Relaxed structures: Cu15Al4

The amount of Zn in Cu15Al4 was varied, by putting it in place of one Al atom (site 2 of 2) in cells of 38 and 19 atoms. In each cell the atoms and the lattice relaxed.

Cu15Al4 (P4/mmm), relaxed in r2SCAN+D3(BJ) (our DFT code):
{"group": "P4/mmm", "cell": {"a": 3.586, "c": 17.777}, "sites": [["Al", "2g", 0, 0, 0.1904], ["Al", "2g", 0, 0, 0.3969], ["Cu", "1c", 0.5, 0.5, 0], ["Cu", "2e", 0, 0.5, 0.5], ["Cu", "2h", 0.5, 0.5, 0.1904], ["Cu", "2h", 0.5, 0.5, 0.3965], ["Cu", "4i", 0, 0.5, 0.089], ["Cu", "4i", 0, 0.5, 0.2935]]}

Cu15Al4 (P4/mmm), relaxed in optB88-vdW (CP2K):
{"group": "P4/mmm", "cell": {"a": 3.688, "c": 18.287}, "sites": [["Al", "2g", 0, 0, 0.191], ["Al", "2g", 0, 0, 0.3971], ["Cu", "1c", 0.5, 0.5, 0], ["Cu", "2e", 0, 0.5, 0.5], ["Cu", "2h", 0.5, 0.5, 0.1917], ["Cu", "2h", 0.5, 0.5, 0.3968], ["Cu", "4i", 0, 0.5, 0.0906], ["Cu", "4i", 0, 0.5, 0.2941]]}

Zn substituting for Al (site 2 of 2) in Cu15Al4 (P4/mmm), 12.5% Zn, relaxed in r2SCAN (our DFT code):
{"group": "I4mm", "cell": {"a": 5.139, "c": 35.373}, "sites": [["Al", "2a", 0, 0, 0.0955], ["Al", "2a", 0, 0, 0.3014], ["Al", "2a", 0, 0, 0.4044], ["Al", "2a", 0, 0, 0.5956], ["Al", "2a", 0, 0, 0.6986], ["Al", "2a", 0, 0, 0.8014], ["Al", "2a", 0, 0, 0.9044], ["Cu", "4b", 0, 0.5, 0], ["Cu", "4b", 0, 0.5, 0.0956], ["Cu", "4b", 0, 0.5, 0.1984], ["Cu", "4b", 0, 0.5, 0.3016], ["Cu", "4b", 0, 0.5, 0.4044], ["Cu", "8c", 0.2499, 0.2499, 0.5449], ["Cu", "8c", 0.25, 0.25, 0.75], ["Cu", "8c", 0.25, 0.25, 0.353], ["Cu", "8c", 0.25, 0.25, 0.6469], ["Cu", "8c", 0.25, 0.25, 0.9551], ["Zn", "2a", 0, 0, 0.1986]]}

Zn substituting for Al (site 2 of 2) in Cu15Al4 (P4/mmm), 12.5% Zn, relaxed in LDA (our DFT code):
{"group": "I4mm", "cell": {"a": 5.062, "c": 34.799}, "sites": [["Al", "2a", 0, 0, 0.0952], ["Al", "2a", 0, 0, 0.3015], ["Al", "2a", 0, 0, 0.4047], ["Al", "2a", 0, 0, 0.5954], ["Al", "2a", 0, 0, 0.6985], ["Al", "2a", 0, 0, 0.8013], ["Al", "2a", 0, 0, 0.9048], ["Cu", "4b", 0, 0.5, 0], ["Cu", "4b", 0, 0.5, 0.0955], ["Cu", "4b", 0, 0.5, 0.1983], ["Cu", "4b", 0, 0.5, 0.3016], ["Cu", "4b", 0, 0.5, 0.4046], ["Cu", "8c", 0.2497, 0.2497, 0.2499], ["Cu", "8c", 0.2497, 0.2497, 0.1469], ["Cu", "8c", 0.2498, 0.2498, 0.5446], ["Cu", "8c", 0.2499, 0.2499, 0.8531], ["Cu", "8c", 0.25, 0.25, 0.4555], ["Zn", "2a", 0, 0, 0.1985]]}

Zn substituting for Al (site 2 of 2) in Cu15Al4 (P4/mmm), 12.5% Zn, relaxed in r2SCAN+D3(BJ) (our DFT code):
{"group": "I4mm", "cell": {"a": 5.1, "c": 35.098}, "sites": [["Al", "2a", 0, 0, 0.0954], ["Al", "2a", 0, 0, 0.3015], ["Al", "2a", 0, 0, 0.4046], ["Al", "2a", 0, 0, 0.5955], ["Al", "2a", 0, 0, 0.6985], ["Al", "2a", 0, 0, 0.8014], ["Al", "2a", 0, 0, 0.9046], ["Cu", "4b", 0, 0.5, 0], ["Cu", "4b", 0, 0.5, 0.0955], ["Cu", "4b", 0, 0.5, 0.1983], ["Cu", "4b", 0, 0.5, 0.3016], ["Cu", "4b", 0, 0.5, 0.4045], ["Cu", "8c", 0.2499, 0.2499, 0.5447], ["Cu", "8c", 0.25, 0.25, 0.1469], ["Cu", "8c", 0.25, 0.25, 0.25], ["Cu", "8c", 0.25, 0.25, 0.8531], ["Cu", "8c", 0.25, 0.25, 0.4554], ["Zn", "2a", 0, 0, 0.1986]]}

Zn substituting for Al (site 2 of 2) in Cu15Al4 (P4/mmm), 25% Zn, relaxed in r2SCAN (our DFT code):
19
Lattice="-3.614 0 0 0 -3.614 0 0 0 17.8537" pbc="T T T"
Cu -1.807 -1.807 0
Cu 0 -1.807 1.6
Cu -1.807 0 1.6
Cu -1.807 -1.807 3.415
Al 0 0 3.414
Cu 0 -1.807 5.251
Cu -1.807 0 5.251
Cu -1.807 -1.807 7.09
Zn 0 0 7.095
Cu 0 -1.807 8.928
Cu -1.807 0 8.928
Cu -1.807 -1.807 10.759
Al 0 0 10.756
Cu 0 -1.807 12.601
Cu -1.807 0 12.601
Cu -1.807 -1.807 14.443
Al 0 0 14.441
Cu 0 -1.807 16.255
Cu -1.807 0 16.255

Zn substituting for Al (site 2 of 2) in Cu15Al4 (P4/mmm), 25% Zn, relaxed in LDA (our DFT code):
19
Lattice="-3.5603 0 0 0 -3.5603 0 0 0 17.5548" pbc="T T T"
Cu -1.78 -1.78 0.003
Cu 0 -1.78 1.566
Cu -1.78 0 1.566
Cu -1.78 -1.78 3.356
Al 0 0 3.353
Cu 0 -1.78 5.164
Cu -1.78 0 5.164
Cu -1.78 -1.78 6.967
Zn 0 0 6.973
Cu 0 -1.78 8.77
Cu -1.78 0 8.77
Cu -1.78 -1.78 10.577
Al 0 0 10.572
Cu 0 -1.78 12.392
Cu -1.78 0 12.392
Cu -1.78 -1.78 14.208
Al 0 0 14.209
Cu 0 -1.78 15.995
Cu -1.78 0 15.995

Zn substituting for Al (site 2 of 2) in Cu15Al4 (P4/mmm), 25% Zn, relaxed in r2SCAN+D3(BJ) (our DFT code):
19
Lattice="-3.5868 0 0 0 -3.5868 0 0 0 17.711" pbc="T T T"
Cu -1.793 -1.793 0.001
Cu 0 -1.793 1.581
Cu -1.793 0 1.581
Cu -1.793 -1.793 3.385
Al 0 0 3.384
Cu 0 -1.793 5.208
Cu -1.793 0 5.208
Cu -1.793 -1.793 7.032
Zn 0 0 7.037
Cu 0 -1.793 8.855
Cu -1.793 0 8.855
Cu -1.793 -1.793 10.673
Al 0 0 10.67
Cu 0 -1.793 12.502
Cu -1.793 0 12.502
Cu -1.793 -1.793 14.332
Al 0 0 14.33
Cu 0 -1.793 16.133
Cu -1.793 0 16.133

Zn substituting for Al (site 2 of 2) in Cu15Al4 (P4/mmm), 25% Zn, relaxed in optB88-vdW (CP2K):
19
Lattice="-3.698 0 0 0 -3.698 0 0 0 18.1943" pbc="T T T"
Cu 0 -1.849 1.644
Cu -1.849 0 1.644
Cu -1.849 -1.849 3.489
Al 0 0 3.479
Cu 0 -1.849 5.344
Cu -1.849 0 5.344
Cu -1.849 -1.849 7.232
Zn 0 0 7.242
Cu 0 -1.849 9.116
Cu -1.849 0 9.116
Cu -1.849 -1.849 10.972
Al 0 0 10.964
Cu 0 -1.849 12.837
Cu -1.849 0 12.837
Cu -1.849 -1.849 14.699
Al 0 0 14.71
Cu 0 -1.849 16.542
Cu -1.849 0 16.542
Cu -1.849 -1.849 18.19
